TaNbRu2 (P4mm)

The starting structure is that of TaRu (Pm-3m), with 1/2 of the Ta replaced by Nb in one ordered arrangement.

Method
r2SCAN: meta-GGA DFT (our DFT code), gave the structure
PBEsol: plane-wave DFT (our DFT code), relaxed for itself
PET-OMat-S: machine-learned potential, relaxed for itself

Computing times, on virtual CPUs of a shared Intel Xeon (Granite Rapids) server
Method | k-points | One run
r2SCAN (our DFT code) | 10×10×1 | 3.5 min on 2 CPUs
r2SCAN (VASP) | 10×10×1 | not given
PBEsol (our DFT code) | 10×10×1 | 3.2 min on 1 CPU
r2SCAN+D3(BJ)-ATM (our DFT code) | 10×10×1 | 3 min on 1 CPU
PET-OMat-S | n/a | under 1 s on 1 CPU
One run is the wall time to compute the 16-atom cell from scratch, at fixed geometry with those k-points, plus any analysis of its bands, orbitals and charges, which differs between methods.

A machine-learned potential finds that this structure, once disturbed, distorts and gains at least 5 meV per atom. The density of states is a broadened average over interpolated bands, and can be 20% or more from the value at the Fermi level itself.

Properties
Property | r2SCAN | PBEsol | PET-OMat-S
Formation energy (eV/atom) | −0.322 | −0.252 | −0.254
Volume per atom (Å³) | 15.88 | 15.57 | 16.16
Bulk modulus (GPa) | n/a | n/a | 219
Density of states within 0.4 eV of E_F (states/eV per atom) | 0.76 | 0.85 | n/a
Highest phonon at Γ (cm⁻¹) | n/a | 219 | 205

It has no band gap in r2SCAN, and the states at the Fermi level are mainly Ru d and Nb d.

Stability
At 0 K, PBEsol finds no imaginary vibration at the zone centre, though PET-OMat-S finds it unstable, with imaginary vibration in a supercell of 64 atoms (down to 52i cm⁻¹).

Structure
The crystal is tetragonal (P4mm). Its primitive cell in POSCAR format:
TaNbRu2
1.0
0 -2.1579 2.1579
0 2.1579 2.1579
-27.284 0 0
Nb Ru Ta
4 8 4
Direct
0.5 0.5 0.1871
0.5 0.5 0.438
0.5 0.5 0.6873
0.5 0.5 0.8128
0 0 0
0 0 0.1171
0 0 0.2553
0 0 0.3698
0 0 0.5075
0 0 0.6228
0 0 0.7437
0 0 0.8828
0.5 0.5 0.0618
0.5 0.5 0.3126
0.5 0.5 0.5632
0.5 0.5 0.9381